Relaxed structures from a DFT study of Y on Ti's site in PbTiO3 (P4mm)

They can include metastable forms and reference structures, such as a clean host or a free molecule. Learned potentials proposed many of the starting structures, and made any amorphous part.

A periodic cell (O36Pb12Ti11Y, charge -1), relaxed in r2SCAN:
60
Lattice="7.6846 -3.8423 4.4826 3.8423 7.6846 -4.4826 -3.8423 7.6846 4.4826" pbc="T T T"
Pb 3.791 7.649 -4.421
O 3.822 5.726 -2.819
Ti 5.761 5.724 -2.376
O 1.929 1.93 -0.557
O 1.919 5.82 -0.612
O 5.757 5.767 -0.605
O 1.919 9.598 -0.592
Pb 7.694 3.833 0.058
Pb -0.04 3.877 0.084
Pb 3.87 3.877 0.082
Pb -0.018 7.696 0.102
Pb 3.867 7.712 0.13
Pb 7.657 7.71 0.135
Pb -0.029 11.523 0.081
Pb 3.871 11.494 0.13
O 1.916 -0.155 1.564
O -0.159 1.918 1.574
O 4 1.921 1.58
O 7.702 1.905 1.643
O 1.921 4.003 1.579
O 5.794 -0.01 1.677
O 9.564 3.83 1.652
O 5.796 3.856 1.677
O -0.007 5.8 1.691
O 3.861 5.792 1.692
O 7.662 5.769 1.66
O 1.915 7.706 1.665
O 5.774 7.656 1.739
O -0.015 9.602 1.696
O 3.814 9.604 1.725
O 1.908 11.503 1.657
Ti 5.808 1.924 2.121
Ti 9.608 1.928 2.118
Ti 1.925 5.804 2.136
Ti 9.56 5.762 2.121
Ti 1.909 9.608 2.138
Ti 5.767 9.602 2.06
Y 1.919 1.92 2.205
Ti 5.762 5.748 2.156
O 5.713 -1.896 3.903
O 5.781 1.932 3.895
O -1.9 5.703 3.914
O 5.777 5.745 3.92
O 1.933 5.757 3.906
O 1.957 9.614 3.891
O 5.767 9.596 3.859
O 1.927 1.926 4.317
Pb 3.829 3.827 4.646
Pb 0.025 7.656 4.563
Pb 3.87 7.683 4.573
O 5.737 0.018 6.163
O 3.874 1.932 6.225
O 5.759 3.848 6.203
O 1.929 3.869 6.232
O 0.014 5.729 6.16
O 3.848 5.756 6.191
O 5.749 7.674 6.174
Ti 5.777 1.914 6.644
Ti 1.915 5.782 6.631
Ti 5.759 5.763 6.648

A periodic cell (O36Pb12Ti11Y, charge +1), relaxed in r2SCAN:
60
Lattice="7.6846 -3.8423 4.4826 3.8423 7.6846 -4.4826 -3.8423 7.6846 4.4826" pbc="T T T"
O 3.853 5.775 -2.81
Ti 5.824 5.814 -2.479
O 6.086 6.109 -0.715
O 1.973 2.03 -0.582
O 1.936 5.822 -0.617
O 1.898 9.563 -0.572
Pb 11.45 3.794 0.048
Pb 3.822 3.863 0.028
Pb 7.617 3.835 0.073
Pb 3.899 7.644 0.118
Pb 0.022 7.705 0.133
Pb -0.013 11.532 0.103
Pb 3.846 11.547 0.088
Pb 7.637 7.655 0.336
O 1.934 -0.129 1.343
O 4.002 1.934 1.402
O 5.759 -0.008 1.545
O -0.19 1.947 1.547
O 1.977 3.994 1.535
O 9.531 3.846 1.628
O 1.906 7.688 1.642
O 3.88 9.553 1.625
O 1.988 11.533 1.65
O 7.661 1.885 1.721
O -0.027 5.737 1.676
O 3.891 5.82 1.682
O 7.634 5.792 1.661
O 0.011 9.603 1.684
O 5.795 3.845 1.768
O 5.826 7.64 1.831
Y 1.941 1.897 2.11
Ti 5.738 1.878 2.109
Ti 9.585 1.929 2.119
Ti 9.554 5.717 2.147
Ti 1.938 5.784 2.112
Ti 1.956 9.615 2.077
Ti 5.758 9.61 2.164
Ti 5.724 5.71 2.26
O 5.371 -1.579 3.831
O 2.033 9.615 3.824
O 5.457 1.648 3.871
O -1.853 5.608 3.926
O 1.961 5.724 3.874
O 5.705 9.618 3.935
O 5.732 5.711 4.021
O 2.371 1.485 4.206
Pb 0.061 7.708 4.382
Pb 7.624 0.037 4.526
Pb 3.86 7.701 4.551
Pb 3.839 3.819 4.69
O 0.028 5.739 5.954
O 5.626 0.001 6.113
O 1.901 3.851 6.238
O 5.764 7.694 6.167
O 3.86 1.937 6.34
O 5.753 3.835 6.251
O 3.809 5.766 6.281
Ti 1.856 5.837 6.569
Ti 5.746 5.794 6.627
Ti 5.78 1.923 6.666

A periodic cell (O36Pb12Ti11Y, atomic moments summing to 0.9 μB), relaxed in r2SCAN:
60
Lattice="7.6846 -3.8423 4.4826 3.8423 7.6846 -4.4826 -3.8423 7.6846 4.4826" pbc="T T T"
O 3.829 5.734 -2.848
Ti 5.77 5.751 -2.428
O 5.831 5.86 -0.653
O 1.949 1.975 -0.572
O 1.934 5.817 -0.633
O 1.906 9.59 -0.613
Pb 7.668 3.841 0.035
Pb 11.455 3.814 0.048
Pb -0.043 3.877 0.052
Pb 3.857 3.874 0.061
Pb -0.021 7.692 0.1
Pb 3.845 7.669 0.111
Pb -0.027 11.517 0.07
Pb 3.857 11.532 0.125
Pb 7.624 7.712 0.227
O 1.92 -0.146 1.481
O -0.167 1.93 1.542
O 4.001 1.928 1.515
O 5.781 -0.011 1.638
O 7.691 1.897 1.644
O 9.558 3.834 1.622
O 1.94 4.003 1.55
O 7.65 5.78 1.639
O 1.912 7.695 1.643
O 1.94 11.506 1.633
O 5.796 3.856 1.682
O -0.01 5.776 1.675
O 3.867 5.801 1.672
O -0.004 9.602 1.677
O 3.835 9.582 1.675
O 5.785 7.65 1.773
Ti 5.795 1.918 2.107
Ti 9.601 1.927 2.099
Ti 9.555 5.747 2.104
Ti 1.926 5.796 2.125
Ti 1.922 9.602 2.105
Ti 5.756 9.603 2.095
Y 1.924 1.918 2.157
Ti 5.746 5.735 2.178
O 5.64 -1.835 3.875
O 5.709 1.887 3.883
O -1.86 5.648 3.917
O 1.935 5.745 3.893
O 5.769 5.724 3.94
O 1.983 9.604 3.857
O 5.739 9.594 3.883
O 2.068 1.786 4.302
Pb 0.037 7.678 4.514
Pb 3.864 7.689 4.561
Pb 3.85 3.834 4.653
O 5.708 0.016 6.13
O 0.018 5.723 6.08
O 5.766 3.843 6.22
O 1.918 3.854 6.217
O 3.843 5.751 6.207
O 5.753 7.679 6.155
O 3.872 1.934 6.269
Ti 5.784 1.913 6.65
Ti 1.909 5.792 6.601
Ti 5.761 5.778 6.636

A periodic cell (O69Pb23Ti22Y, charge -1), relaxed in r2SCAN:
115
Lattice="-11.5269 3.8423 0 0 -11.5269 4.4826 -3.8423 7.6846 8.9651" pbc="T T T"
Pb -0.029 -0.026 0.093
O -9.599 -0.025 1.632
O -9.601 3.683 1.576
O -3.846 -1.947 1.662
O -5.747 -0.012 1.664
O -1.954 -0.026 1.68
O -11.541 1.876 1.686
O -7.661 1.878 1.678
O -3.86 1.903 1.651
Ti -9.605 -1.92 2.112
Ti -5.756 -1.919 2.113
Ti -1.922 -1.928 2.132
Ti -9.6 1.873 2.124
Ti -5.763 1.92 2.134
Ti -1.969 1.917 2.132
O -9.601 -5.757 3.915
O -5.708 -5.754 3.862
O -1.927 -5.754 3.879
O -9.602 -1.864 3.862
O -5.758 -1.915 3.875
O -1.929 -1.926 3.894
O -9.6 1.916 3.892
O -5.753 1.911 3.896
O -1.927 1.912 3.901
O -9.604 5.762 4.336
Pb -7.654 -7.704 4.577
Pb -3.841 -7.676 4.577
Pb -11.557 -3.808 4.576
Pb -7.656 -3.808 4.579
Pb -3.834 -3.827 4.58
Pb -11.536 0.02 4.574
Pb -7.676 0.014 4.577
Pb -3.833 0.001 4.58
Pb -3.842 3.84 4.576
Pb -11.518 3.854 4.629
Pb -7.696 3.852 4.631
O -11.687 -5.764 6.06
O -7.52 -5.755 6.066
O -3.822 -5.738 6.143
O -9.606 -3.676 6.062
O -9.608 0.022 6.137
O -5.723 -7.695 6.178
O -1.958 -7.663 6.178
O -5.728 -3.812 6.174
O -1.933 -3.827 6.167
O -11.545 -1.876 6.169
O -7.663 -1.873 6.175
O -3.836 -1.895 6.165
O -5.745 0.009 6.159
O -11.53 1.923 6.178
O -7.681 1.918 6.178
O -3.845 1.926 6.16
O -13.449 3.844 6.171
O -9.601 3.805 6.224
O -5.753 3.839 6.17
O -11.561 5.764 6.226
O -7.646 5.763 6.225
O -13.45 7.678 6.157
Ti -9.604 5.762 6.539
Ti -5.714 -5.754 6.627
Ti -1.917 -5.753 6.631
Ti -9.604 -1.874 6.623
Ti -5.755 -1.91 6.631
Ti -1.927 -1.92 6.629
Ti -9.608 1.911 6.639
Ti -5.76 1.915 6.621
Ti -13.466 5.76 6.635
Ti -5.744 5.759 6.629
Y -9.604 -5.76 6.703
O -9.605 5.754 8.335
O -5.754 -5.758 8.395
O -13.456 -1.908 8.392
O -9.608 -1.916 8.389
O -5.75 -1.911 8.392
O -13.454 1.919 8.387
O -9.612 1.896 8.399
O -5.757 1.91 8.377
O -13.472 5.751 8.394
O -5.742 5.751 8.389
O -13.449 9.554 8.354
Pb -7.698 3.857 9.044
Pb -11.499 7.659 9.037
Pb -7.704 7.661 9.045
Pb -11.512 -3.861 9.11
Pb -7.696 -3.858 9.112
Pb -3.841 -3.837 9.076
Pb -11.535 0.002 9.078
Pb -7.683 -0.005 9.059
Pb -3.839 -0.007 9.077
Pb -3.85 3.834 9.058
Pb -11.517 3.852 9.057
O -3.835 -5.764 10.641
O -7.687 -1.915 10.636
O -9.605 0.004 10.64
O -5.767 0.003 10.642
O -7.683 1.917 10.616
O -3.849 1.917 10.643
O -9.607 3.842 10.625
O -5.779 3.834 10.633
O -11.52 5.757 10.63
O -9.603 -3.808 10.707
O -5.755 -3.843 10.656
O -11.523 -1.917 10.651
O -3.838 -1.917 10.665
O -13.448 0.004 10.665
O -11.529 1.922 10.656
O -13.446 3.838 10.653
Ti -13.445 -1.928 11.09
Ti -9.602 -1.903 11.11
Ti -5.768 -1.916 11.09
Ti -13.443 1.924 11.122
Ti -9.596 1.926 11.076
Ti -5.77 1.928 11.085
O -5.812 -1.916 12.838
O -9.6 -1.902 12.87

A periodic cell (O69Pb23Ti22Y, charge +1), relaxed in r2SCAN:
115
Lattice="-11.5269 3.8423 0 0 -11.5269 4.4826 -3.8423 7.6846 8.9651" pbc="T T T"
Pb -0.077 -0.011 0.095
O -9.582 3.681 1.417
O -7.674 1.905 1.527
O -3.859 -1.942 1.7
O -9.591 0.005 1.71
O -1.982 -0.019 1.725
O -3.904 1.936 1.74
O -5.785 0.019 1.758
O -11.522 1.915 1.797
Ti -5.77 -1.903 2.147
Ti -9.557 1.944 2.098
Ti -5.846 1.978 2.097
Ti -9.613 -1.898 2.165
Ti -1.922 -1.916 2.177
Ti -1.989 1.911 2.185
O -5.667 -5.742 3.847
O -9.643 -5.729 3.926
O -1.917 -5.724 3.911
O -9.615 -1.861 3.915
O -5.755 -1.929 3.91
O -1.975 -1.896 3.944
O -9.294 2.219 3.862
O -6.107 2.247 3.862
O -1.939 1.895 3.952
O -9.145 5.279 4.215
Pb -7.654 -7.697 4.412
Pb -7.682 -3.785 4.546
Pb -3.888 3.831 4.545
Pb -3.828 -7.685 4.561
Pb -3.876 -3.864 4.6
Pb -11.568 -3.826 4.612
Pb -3.822 -0.057 4.593
Pb -11.587 -0.037 4.618
Pb -7.697 0.022 4.589
Pb -11.512 3.801 4.638
Pb -7.698 3.797 4.837
O -7.532 -5.774 5.904
O -5.763 -7.701 6.022
O -11.693 -5.787 6.118
O -9.6 -3.686 6.112
O -9.602 0.049 6.148
O -5.855 3.836 6.145
O -13.415 7.657 6.085
O -1.952 -7.666 6.207
O -3.856 -5.763 6.218
O -1.943 -3.832 6.183
O -11.556 -1.858 6.177
O -7.673 -1.86 6.195
O -3.865 -1.891 6.17
O -5.767 0.029 6.176
O -11.534 1.946 6.209
O -7.692 1.959 6.188
O -3.864 1.974 6.16
O -13.481 3.838 6.157
O -11.512 5.717 6.155
O -5.764 -3.84 6.254
O -9.565 3.79 6.339
O -7.65 5.749 6.34
Y -9.571 -5.807 6.627
Ti -5.789 -5.813 6.588
Ti -9.607 -1.876 6.641
Ti -1.963 -1.934 6.634
Ti -9.602 5.748 6.642
Ti -13.449 5.752 6.583
Ti -1.94 -5.776 6.654
Ti -5.786 -1.941 6.652
Ti -9.648 1.893 6.723
Ti -5.729 1.881 6.667
Ti -5.748 5.776 6.689
O -6.051 -6.051 8.348
O -13.46 5.772 8.339
O -13.49 9.481 8.321
O -13.427 -1.952 8.418
O -9.622 -1.907 8.406
O -5.756 -1.924 8.41
O -13.512 1.892 8.392
O -5.729 1.9 8.417
O -9.646 5.798 8.407
O -5.699 5.752 8.444
O -9.634 1.846 8.48
Pb -11.54 7.651 9.026
Pb -7.652 -3.905 9.107
Pb -11.578 -3.811 9.102
Pb -3.814 -3.809 9.095
Pb -11.532 -0.007 9.097
Pb -7.677 -0.021 9.075
Pb -3.833 0.015 9.091
Pb -11.539 3.857 9.099
Pb -7.685 3.871 9.094
Pb -3.824 3.858 9.106
Pb -7.728 7.695 9.111
O -3.871 -5.841 10.622
O -9.6 -3.886 10.608
O -5.754 -3.877 10.64
O -11.531 -1.964 10.624
O -7.679 -1.959 10.614
O -3.847 -1.945 10.648
O -7.67 1.915 10.626
O -9.621 3.845 10.633
O -13.482 -0.02 10.678
O -9.606 -0.03 10.669
O -5.762 -0.003 10.68
O -11.548 1.901 10.692
O -3.843 1.927 10.674
O -13.462 3.842 10.672
O -5.774 3.848 10.679
O -11.539 5.748 10.665
Ti -13.476 -1.954 11.064
Ti -9.588 -1.95 11.067
Ti -5.771 -1.914 11.089
Ti -13.455 1.935 11.133
Ti -9.585 1.923 11.062
Ti -5.765 1.937 11.108
O -9.574 -1.975 12.823
O -5.82 -1.935 12.838

A periodic cell (O69Pb23Ti22Y, atomic moments summing to 0.9 μB), relaxed in r2SCAN:
115
Lattice="-11.5269 3.8423 0 0 -11.5269 4.4826 -3.8423 7.6846 8.9651" pbc="T T T"
Pb -0.034 -0.021 0.102
O -9.605 -0.017 1.639
O -9.602 3.688 1.566
O -3.851 -1.942 1.667
O -5.749 -0.008 1.665
O -1.962 -0.022 1.682
O -11.545 1.884 1.696
O -7.664 1.884 1.685
O -3.865 1.907 1.657
Ti -9.609 -1.911 2.121
Ti -5.762 -1.913 2.12
Ti -1.925 -1.921 2.135
Ti -9.602 1.882 2.128
Ti -5.769 1.924 2.141
Ti -1.975 1.918 2.139
O -9.6 -5.746 3.924
O -5.708 -5.748 3.865
O -1.934 -5.749 3.883
O -9.61 -1.856 3.872
O -5.757 -1.91 3.883
O -1.934 -1.921 3.898
O -9.595 1.936 3.898
O -5.754 1.908 3.904
O -1.935 1.908 3.909
O -9.576 5.726 4.339
Pb -7.653 -7.697 4.584
Pb -3.845 -7.675 4.585
Pb -11.563 -3.805 4.587
Pb -7.657 -3.803 4.584
Pb -3.841 -3.824 4.589
Pb -11.541 0.019 4.592
Pb -7.678 0.024 4.595
Pb -3.842 0.005 4.591
Pb -3.86 3.837 4.589
Pb -11.522 3.852 4.649
Pb -7.727 3.868 4.643
O -11.695 -5.758 6.066
O -7.523 -5.75 6.061
O -9.607 -3.67 6.062
O -9.617 0.029 6.143
O -13.451 7.68 6.146
O -5.728 -7.692 6.184
O -1.965 -7.658 6.183
O -3.828 -5.729 6.157
O -5.735 -3.805 6.177
O -1.936 -3.822 6.171
O -11.552 -1.871 6.173
O -7.666 -1.862 6.188
O -3.839 -1.893 6.173
O -5.744 0.014 6.166
O -11.534 1.931 6.187
O -7.687 1.912 6.202
O -3.848 1.933 6.168
O -13.454 3.848 6.174
O -9.603 3.808 6.247
O -5.754 3.842 6.184
O -11.561 5.764 6.228
O -7.65 5.768 6.249
Ti -5.721 -5.75 6.634
Ti -1.921 -5.753 6.641
Ti -9.607 -1.869 6.628
Ti -5.761 -1.909 6.641
Ti -1.933 -1.918 6.634
Ti -5.767 1.921 6.633
Ti -13.469 5.763 6.633
Ti -9.614 5.769 6.552
Ti -5.752 5.759 6.64
Y -9.61 -5.757 6.701
Ti -9.613 1.915 6.658
O -5.771 -5.755 8.403
O -13.45 -1.911 8.404
O -9.615 -1.91 8.395
O -5.751 -1.913 8.404
O -13.463 1.919 8.393
O -9.622 1.889 8.421
O -5.757 1.91 8.391
O -13.478 5.76 8.396
O -9.616 5.768 8.35
O -5.74 5.754 8.403
O -13.456 9.546 8.356
Pb -11.505 7.67 9.045
Pb -7.695 -3.861 9.13
Pb -11.531 -3.843 9.125
Pb -3.847 -3.831 9.091
Pb -11.537 0.007 9.091
Pb -7.685 0 9.067
Pb -3.84 0 9.089
Pb -3.852 3.843 9.066
Pb -11.523 3.863 9.069
Pb -7.703 3.868 9.053
Pb -7.709 7.67 9.05
O -3.839 -5.764 10.647
O -11.529 -1.919 10.647
O -7.691 -1.916 10.637
O -9.61 0.006 10.646
O -5.77 0.006 10.641
O -7.686 1.922 10.618
O -3.852 1.923 10.649
O -9.612 3.847 10.623
O -5.784 3.838 10.636
O -11.526 5.764 10.636
O -9.607 -3.81 10.701
O -5.758 -3.841 10.658
O -3.841 -1.914 10.672
O -13.452 0.007 10.672
O -11.534 1.927 10.663
O -13.45 3.844 10.658
Ti -13.454 -1.925 11.091
Ti -9.605 -1.901 11.105
Ti -5.771 -1.911 11.093
Ti -13.445 1.931 11.129
Ti -9.599 1.932 11.077
Ti -5.774 1.935 11.086
O -5.825 -1.906 12.842
O -9.601 -1.903 12.867

A periodic cell (O36Pb12Ti11Y, charge +1), relaxed in HSE06:
60
Lattice="7.6846 -3.8423 4.4826 3.8423 7.6846 -4.4826 -3.8423 7.6846 4.4826" pbc="T T T"
Pb 3.777 7.624 -4.396
O 3.847 5.771 -2.806
Ti 5.822 5.812 -2.456
O 6.074 6.081 -0.735
O 1.96 2.013 -0.593
O 1.926 5.816 -0.645
O 1.887 9.572 -0.612
Pb 7.617 3.831 0.098
Pb 3.835 3.865 0.058
Pb 3.906 7.646 0.147
Pb -0.016 11.527 0.142
Pb 3.842 11.558 0.127
Pb 0.012 7.715 0.159
Pb 7.631 7.647 0.374
O 1.933 -0.137 1.358
O 4.013 1.938 1.395
O 5.759 -0.014 1.543
O 1.985 3.996 1.537
O -0.19 1.958 1.569
O 9.526 3.845 1.634
O 7.633 5.801 1.633
O 1.906 7.687 1.624
O 3.886 9.549 1.618
O 1.99 11.53 1.644
O 7.661 1.883 1.71
O -0.038 5.731 1.674
O 3.892 5.83 1.674
O 0.007 9.605 1.691
O 5.797 3.855 1.758
O 5.834 7.645 1.825
Y 1.958 1.891 2.103
Ti 5.743 1.881 2.119
Ti 9.582 1.925 2.128
Ti 9.56 5.709 2.146
Ti 1.933 5.782 2.107
Ti 1.958 9.613 2.076
Ti 5.761 9.614 2.181
Ti 5.719 5.713 2.253
O 5.359 -1.566 3.809
O 5.495 1.676 3.836
O 1.959 5.732 3.829
O 2.032 9.606 3.783
O -1.859 5.622 3.887
O 5.699 9.617 3.911
O 5.732 5.711 3.978
O 2.45 1.416 4.141
Pb 0.069 7.699 4.408
Pb 7.615 0.049 4.553
Pb 3.855 7.693 4.586
Pb 3.84 3.826 4.733
O 0.027 5.739 5.957
O 5.593 0.007 6.083
O 5.753 3.845 6.248
O 1.894 3.851 6.235
O 5.762 7.689 6.178
O 3.853 1.952 6.341
O 3.807 5.765 6.288
Ti 1.847 5.848 6.591
Ti 5.769 1.935 6.664
Ti 5.743 5.8 6.651

A periodic cell (O36Pb12Ti11Y, charge -1), relaxed in HSE06:
60
Lattice="7.6846 -3.8423 4.4826 3.8423 7.6846 -4.4826 -3.8423 7.6846 4.4826" pbc="T T T"
Pb 3.795 7.65 -4.39
O 3.818 5.725 -2.828
Ti 5.761 5.724 -2.372
O 1.917 5.814 -0.651
O 1.929 1.933 -0.588
O 5.76 5.769 -0.642
O 1.918 9.594 -0.629
Pb 7.694 3.836 0.085
Pb -0.041 3.876 0.117
Pb 3.869 3.879 0.115
Pb -0.021 7.692 0.135
Pb -0.028 11.524 0.109
Pb 3.873 7.714 0.164
Pb 7.656 7.716 0.167
Pb 3.876 11.496 0.163
O 1.918 -0.158 1.569
O -0.163 1.92 1.576
O 4.002 1.921 1.581
O 7.698 1.904 1.631
O 9.566 3.827 1.644
O 1.922 4.008 1.58
O 5.795 -0.013 1.674
O 5.798 3.859 1.672
O -0.01 5.799 1.689
O 3.864 5.795 1.688
O 7.665 5.772 1.656
O 1.916 7.705 1.661
O 5.777 7.656 1.736
O -0.016 9.601 1.693
O 3.811 9.603 1.721
O 1.91 11.502 1.653
Ti 5.807 1.926 2.123
Ti 9.605 1.927 2.119
Ti 1.926 5.805 2.14
Ti 9.56 5.763 2.123
Ti 1.909 9.608 2.142
Ti 5.766 9.604 2.064
Y 1.919 1.922 2.225
Ti 5.765 5.75 2.16
O 5.761 9.594 3.822
O 5.72 -1.893 3.872
O 5.78 1.933 3.857
O -1.901 5.707 3.886
O 5.779 5.739 3.886
O 1.932 5.755 3.87
O 1.946 9.61 3.858
O 1.927 1.925 4.327
Pb 0.027 7.654 4.601
Pb 3.867 7.677 4.6
Pb 3.826 3.823 4.681
O 5.736 0.023 6.16
O 3.875 1.935 6.225
O 5.759 3.85 6.201
O 1.931 3.871 6.226
O 0.017 5.729 6.157
O 3.85 5.752 6.19
O 5.747 7.671 6.163
Ti 1.918 5.78 6.638
Ti 5.776 1.915 6.654
Ti 5.759 5.764 6.653

A periodic cell (O36Pb12Ti11Y, net moment 1 μB), relaxed in HSE06:
60
Lattice="7.6846 -3.8423 4.4826 3.8423 7.6846 -4.4826 -3.8423 7.6846 4.4826" pbc="T T T"
Pb 3.779 7.661 -4.397
O 3.826 5.742 -2.831
Ti 5.769 5.756 -2.407
O 1.932 5.832 -0.654
O 5.835 5.87 -0.675
O 1.946 1.97 -0.581
O 1.894 9.59 -0.643
Pb -0.054 3.877 0.09
Pb 3.855 3.872 0.099
Pb 7.657 3.853 0.084
Pb -0.012 7.697 0.144
Pb -0.024 11.515 0.12
Pb 3.853 7.674 0.158
Pb 3.849 11.537 0.164
Pb 7.59 7.751 0.326
O 1.928 -0.151 1.488
O 4.01 1.93 1.514
O -0.172 1.94 1.57
O 9.551 3.841 1.637
O 1.949 4.007 1.56
O 7.643 5.805 1.634
O 1.911 7.694 1.65
O 1.947 11.508 1.634
O 5.777 -0.017 1.654
O 7.684 1.899 1.668
O 5.8 3.863 1.698
O -0.018 5.77 1.684
O 3.869 5.812 1.686
O -0.004 9.607 1.696
O 3.843 9.583 1.683
O 5.788 7.657 1.818
Ti 5.789 1.919 2.13
Ti 9.594 1.929 2.117
Ti 9.556 5.741 2.113
Ti 1.922 5.791 2.139
Ti 1.927 9.602 2.117
Y 1.934 1.914 2.151
Ti 5.737 5.734 2.204
Ti 5.746 9.616 2.153
O 1.985 9.607 3.829
O 5.631 -1.838 3.858
O 5.695 1.888 3.865
O -1.849 5.642 3.898
O 1.937 5.741 3.866
O 5.759 5.71 3.928
O 5.72 9.616 3.892
O 2.157 1.7 4.289
Pb 0.049 7.676 4.543
Pb 3.855 7.687 4.614
Pb 3.852 3.837 4.711
O 5.679 0.025 6.107
O 0.02 5.712 6.083
O 1.919 3.846 6.22
O 5.764 3.843 6.236
O 3.842 5.75 6.226
O 5.752 7.677 6.174
O 3.866 1.938 6.313
Ti 1.906 5.788 6.627
Ti 5.783 1.924 6.67
Ti 5.762 5.779 6.663

A periodic cell (O36Pb12Ti11Y, charge +1), relaxed in DD-RSH-CAM:
60
Lattice="7.6846 -3.8423 4.4826 3.8423 7.6846 -4.4826 -3.8423 7.6846 4.4826" pbc="T T T"
Pb 3.784 7.606 -4.365
O 3.838 5.763 -2.807
Ti 5.816 5.796 -2.446
O 1.915 5.812 -0.651
O 6.053 6.037 -0.738
O 1.963 1.999 -0.593
O 1.866 9.582 -0.627
Pb 7.617 3.826 0.114
Pb -0.077 3.906 0.091
Pb 3.836 3.861 0.077
Pb 3.84 11.569 0.147
Pb 0.001 7.727 0.159
Pb 3.909 7.65 0.168
Pb -0.022 11.516 0.154
Pb 7.631 7.623 0.378
O 1.928 -0.157 1.381
O 4.029 1.941 1.409
O 5.761 -0.016 1.557
O -0.198 1.964 1.596
O 1.987 4.002 1.551
O 7.631 5.815 1.613
O 1.907 7.69 1.606
O 3.892 9.551 1.625
O 1.986 11.523 1.63
O 7.668 1.885 1.688
O 9.522 3.846 1.655
O 5.803 3.864 1.741
O -0.047 5.736 1.673
O 3.888 5.839 1.676
O 0.003 9.605 1.69
O 5.843 7.655 1.809
Y 1.969 1.882 2.095
Ti 5.76 1.893 2.12
Ti 9.581 1.921 2.132
Ti 9.559 5.708 2.139
Ti 1.923 5.787 2.098
Ti 1.959 9.608 2.065
Ti 5.715 5.72 2.231
Ti 5.766 9.617 2.193
O 5.342 -1.549 3.803
O 5.565 1.722 3.826
O 1.937 5.758 3.811
O 2.03 9.595 3.763
O -1.863 5.629 3.865
O 5.735 5.714 3.946
O 5.705 9.619 3.906
O 2.528 1.343 4.103
Pb 0.078 7.698 4.429
Pb 3.851 7.687 4.603
Pb 3.841 3.838 4.756
O 0.026 5.738 5.973
O 5.573 0.017 6.063
O 5.745 3.849 6.243
O 1.893 3.854 6.238
O 5.757 7.682 6.189
O 3.843 1.962 6.327
O 3.806 5.761 6.282
Ti 1.841 5.854 6.599
Ti 5.756 1.941 6.653
Ti 5.742 5.799 6.66

A periodic cell (O36Pb12Ti11Y, charge -1), relaxed in DD-RSH-CAM:
60
Lattice="7.6846 -3.8423 4.4826 3.8423 7.6846 -4.4826 -3.8423 7.6846 4.4826" pbc="T T T"
Pb 3.797 7.652 -4.37
O 3.816 5.724 -2.829
Ti 5.76 5.72 -2.375
O 1.915 5.809 -0.666
O 5.759 5.763 -0.658
O 1.928 1.933 -0.604
O 1.914 9.594 -0.645
Pb 7.693 3.836 0.098
Pb -0.04 3.875 0.137
Pb 3.867 3.877 0.135
Pb -0.023 7.692 0.149
Pb -0.03 11.524 0.122
Pb 3.873 7.713 0.179
Pb 7.658 7.717 0.182
Pb 3.876 11.498 0.178
O 1.918 -0.163 1.579
O -0.168 1.921 1.584
O 4.008 1.921 1.59
O 7.7 1.904 1.627
O 9.565 3.825 1.644
O 1.922 4.013 1.59
O 5.796 -0.016 1.676
O 5.8 3.859 1.673
O -0.013 5.801 1.691
O 3.865 5.796 1.689
O 7.665 5.773 1.654
O 1.916 7.706 1.659
O 5.778 7.655 1.728
O -0.016 9.601 1.692
O 3.81 9.604 1.714
O 1.91 11.501 1.651
Ti 5.811 1.925 2.121
Ti 9.604 1.925 2.116
Ti 1.925 5.809 2.138
Ti 9.557 5.763 2.12
Ti 1.91 9.608 2.139
Ti 5.767 9.604 2.052
Y 1.919 1.922 2.24
Ti 5.766 5.752 2.156
O 5.785 1.931 3.842
O 1.944 9.61 3.842
O 5.761 9.595 3.797
O 5.724 -1.896 3.859
O -1.903 5.711 3.872
O 5.781 5.742 3.868
O 1.931 5.76 3.855
O 1.927 1.924 4.335
Pb 0.025 7.655 4.621
Pb 3.866 7.676 4.613
Pb 3.827 3.824 4.696
O 5.735 0.025 6.162
O 3.876 1.936 6.217
O 1.932 3.873 6.217
O 5.758 3.851 6.2
O 0.018 5.728 6.158
O 3.852 5.752 6.19
O 5.747 7.67 6.16
Ti 1.919 5.778 6.637
Ti 5.76 5.764 6.65
Ti 5.774 1.917 6.652

A periodic cell (O36Pb12Ti11Y, net moment 1 μB), relaxed in DD-RSH-CAM:
60
Lattice="7.6846 -3.8423 4.4826 3.8423 7.6846 -4.4826 -3.8423 7.6846 4.4826" pbc="T T T"
Pb 3.774 7.649 -4.375
O 3.822 5.737 -2.834
Ti 5.765 5.748 -2.407
O 1.93 5.829 -0.669
O 5.819 5.848 -0.692
O 1.889 9.591 -0.658
O 1.947 1.966 -0.584
Pb -0.07 3.889 0.108
Pb 3.864 3.877 0.112
Pb 7.654 3.859 0.096
Pb -0.027 11.514 0.132
Pb -0.015 7.697 0.155
Pb 3.85 7.661 0.176
Pb 3.84 11.551 0.183
Pb 7.594 7.754 0.323
O 1.929 -0.157 1.499
O 4.015 1.931 1.521
O -0.177 1.94 1.574
O 9.546 3.841 1.641
O 1.949 4.01 1.564
O 7.642 5.811 1.629
O 1.915 7.696 1.647
O 1.947 11.503 1.625
O 5.783 -0.02 1.659
O 7.686 1.9 1.661
O 5.8 3.868 1.699
O -0.019 5.776 1.689
O 3.869 5.813 1.69
O -0.004 9.605 1.699
O 3.846 9.585 1.681
O 5.785 7.659 1.812
Y 1.933 1.911 2.138
Ti 5.795 1.921 2.13
Ti 9.593 1.929 2.111
Ti 9.551 5.745 2.109
Ti 1.919 5.792 2.136
Ti 1.93 9.603 2.116
Ti 5.751 9.614 2.15
Ti 5.739 5.74 2.198
O 5.648 -1.852 3.846
O 5.713 1.9 3.849
O 1.981 9.607 3.815
O -1.849 5.646 3.885
O 1.934 5.744 3.851
O 5.762 5.71 3.912
O 5.719 9.618 3.876
O 2.15 1.708 4.29
Pb 0.061 7.663 4.562
Pb 3.853 7.686 4.627
Pb 3.865 3.845 4.727
O 5.674 0.028 6.107
O 0.021 5.707 6.087
O 1.922 3.843 6.214
O 5.763 3.847 6.238
O 3.847 5.746 6.227
O 5.75 7.674 6.177
O 3.867 1.943 6.309
Ti 1.907 5.785 6.628
Ti 5.78 1.923 6.667
Ti 5.765 5.781 6.668
